Relaxed structures: NaOH

A uniaxial stress strained NaOH along [010]. Positive strain is tensile. The atoms and the rest of the lattice relaxed, so that the only stress is the imposed one.

NaOH (Cmcm), -1.5% uniaxial strain along [010], relaxed in PBE (VASP) (doubtful):
{"group": "Cmcm", "cell": {"a": 3.44, "b": 11.296, "c": 3.423}, "sites": [["H", "4c", 0, 0.4535, 0.25], ["Na", "4c", 0, 0.1616, 0.25], ["O", "4c", 0, 0.3673, 0.25]]}

NaOH (Cmcm), -3% uniaxial strain along [010], relaxed in PBE (VASP) (doubtful):
{"group": "Cmcm", "cell": {"a": 3.445, "b": 11.124, "c": 3.427}, "sites": [["H", "4c", 0, 0.4561, 0.25], ["Na", "4c", 0, 0.1606, 0.25], ["O", "4c", 0, 0.3686, 0.25]]}

NaOH (Cmcm), -4.5% uniaxial strain along [010], relaxed in PBE (VASP) (doubtful):
{"group": "Cmcm", "cell": {"a": 3.451, "b": 10.952, "c": 3.431}, "sites": [["H", "4c", 0, 0.4588, 0.25], ["Na", "4c", 0, 0.1595, 0.25], ["O", "4c", 0, 0.3699, 0.25]]}

NaOH (Cmcm), -4.5% uniaxial strain along [010], other dimensions held, relaxed in PBE (VASP) (doubtful):
{"group": "Cmcm", "cell": {"a": 3.436, "b": 10.952, "c": 3.421}, "sites": [["H", "4c", 0, 0.4589, 0.25], ["Na", "4c", 0, 0.1595, 0.25], ["O", "4c", 0, 0.3701, 0.25]]}
